Relaxed structures: HfZrTi2O8

One point defect at a time was put into HfZrTi2O8: O vacancy (site 1 of 4); Zr-on-Ti antisite (site 2 of 2). The perfect cell has 24 atoms. Its lattice was held, and the atoms relaxed.

HfZrTi2O8 (P2), relaxed in r2SCAN (VASP):
{"group": "P2", "cell": {"a": 4.721, "b": 5.636, "c": 5.094, "beta": 90.34}, "sites": [["Hf", "1b", 0, 0.4177, 0.5], ["O", "2e", 0.216, 0.3526, 0.1636], ["O", "2e", 0.2367, 0.1274, 0.6761], ["O", "2e", 0.2644, 0.8756, 0.1759], ["O", "2e", 0.2795, 0.6474, 0.6584], ["Ti", "1a", 0, 0.0724, 0], ["Ti", "1d", 0.5, 0.9273, 0.5], ["Zr", "1c", 0.5, 0.5766, 0]]}

HfZrTi2O8 (P2), relaxed in PBEsol (VASP):
{"group": "P2", "cell": {"a": 4.712, "b": 5.618, "c": 5.072, "beta": 90.31}, "sites": [["Hf", "1b", 0, 0.4176, 0.5], ["O", "2e", 0.2167, 0.352, 0.1627], ["O", "2e", 0.236, 0.1268, 0.6762], ["O", "2e", 0.265, 0.8759, 0.1761], ["O", "2e", 0.2797, 0.6481, 0.6583], ["Ti", "1a", 0, 0.0715, 0], ["Ti", "1d", 0.5, 0.9281, 0.5], ["Zr", "1c", 0.5, 0.5772, 0]]}

A neutral O vacancy (site 1 of 4) in HfZrTi2O8 (P2), 24-atom cell, relaxed in r2SCAN (VASP):
23
Lattice="-4.706 0 5.0799 4.7365 0 5.1082 -4.7213 5.636 -0.0142" pbc="T T T"
O -1.239 0.716 0.893
O -3.616 4.906 1.62
Ti -2.298 0.414 2.534
Hf -4.751 3.264 2.498
O -1.293 1.969 3.372
O -5.843 4.91 3.419
O -1.093 4.91 3.45
O -3.44 0.701 4.196
O 1.227 0.757 4.225
O -3.701 3.643 4.233
Zr -2.374 2.367 5.085
Zr 2.386 2.415 5.104
Ti -4.593 5.18 5.076
Ti 0.028 5.232 5.072
O -1.021 3.624 5.9
O -5.762 3.717 5.949
O -3.599 4.938 6.728
O -3.382 1.992 6.817
O 1.338 1.995 6.835
Hf -4.704 3.282 7.633
Ti -2.378 0.371 7.666
O -1.282 1.969 8.46
O -3.666 3.661 9.333

A neutral O vacancy (site 1 of 4) in HfZrTi2O8 (P2), 24-atom cell, relaxed in PBEsol (VASP):
23
Lattice="-4.6977 0 5.0595 4.7254 0 5.0852 -4.7116 5.6178 -0.0128" pbc="T T T"
O -1.235 0.72 0.89
O -3.612 4.897 1.623
Ti -2.297 0.407 2.512
Hf -4.755 3.255 2.478
O -1.283 1.957 3.363
O -5.831 4.893 3.416
O -1.088 4.902 3.431
O -3.428 0.7 4.181
O 1.232 0.748 4.2
O -3.684 3.636 4.209
Ti -4.581 5.133 5.039
Ti 0.03 5.226 5.05
Zr -2.372 2.35 5.058
Zr 2.379 2.407 5.086
O -1.029 3.621 5.863
O -5.759 3.716 5.923
O -3.599 4.925 6.7
O -3.371 1.986 6.792
O 1.333 1.986 6.808
Hf -4.694 3.273 7.603
Ti -2.391 0.368 7.665
O -1.282 1.956 8.43
O -3.659 3.652 9.301

A neutral Zr-on-Ti antisite (site 2 of 2) in HfZrTi2O8 (P2), 24-atom cell, relaxed in r2SCAN (VASP):
24
Lattice="-4.706 0 5.0799 4.7365 0 5.1082 -4.7213 5.636 -0.0142" pbc="T T T"
O -1.254 0.702 0.896
O -3.669 4.812 1.558
Ti -2.353 0.391 2.54
Hf -4.768 3.259 2.523
O -1.293 1.974 3.308
O -5.833 4.913 3.434
O -1.037 4.812 3.522
O -3.452 0.702 4.184
O -3.67 3.714 4.187
O 1.209 0.777 4.263
Zr -2.342 2.423 5.007
Ti -4.706 5.245 5.08
Ti 0.015 5.226 5.094
Zr 2.372 2.423 5.181
O -1.178 0.777 5.925
O -1.048 3.64 5.934
O -5.742 3.714 5.972
O -3.39 1.995 6.737
O -3.579 4.913 6.726
O 1.323 1.974 6.88
Zr -2.338 0.352 7.634
Hf -4.644 3.259 7.637
O -1.285 1.995 8.531
O -3.628 3.64 9.334

A neutral Zr-on-Ti antisite (site 2 of 2) in HfZrTi2O8 (P2), 24-atom cell, relaxed in PBEsol (VASP):
24
Lattice="-4.6977 0 5.0595 4.7254 0 5.0852 -4.7116 5.6178 -0.0128" pbc="T T T"
O -1.254 0.7 0.895
O -3.665 4.796 1.552
Ti -2.349 0.381 2.53
Hf -4.76 3.246 2.513
O -1.291 1.961 3.293
O -5.821 4.897 3.424
O -1.033 4.796 3.507
O -3.443 0.7 4.165
O 1.204 0.779 4.243
O -3.66 3.707 4.171
Zr -2.337 2.414 4.983
Ti -4.698 5.232 5.06
Ti 0.014 5.219 5.072
Zr 2.364 2.414 5.162
O -1.177 0.779 5.902
O -1.052 3.635 5.906
O -5.736 3.707 5.948
O -3.384 1.982 6.704
O -3.574 4.897 6.695
O 1.318 1.961 6.852
Zr -2.335 0.347 7.602
Hf -4.636 3.246 7.606
O -1.286 1.982 8.5
O -3.618 3.635 9.298
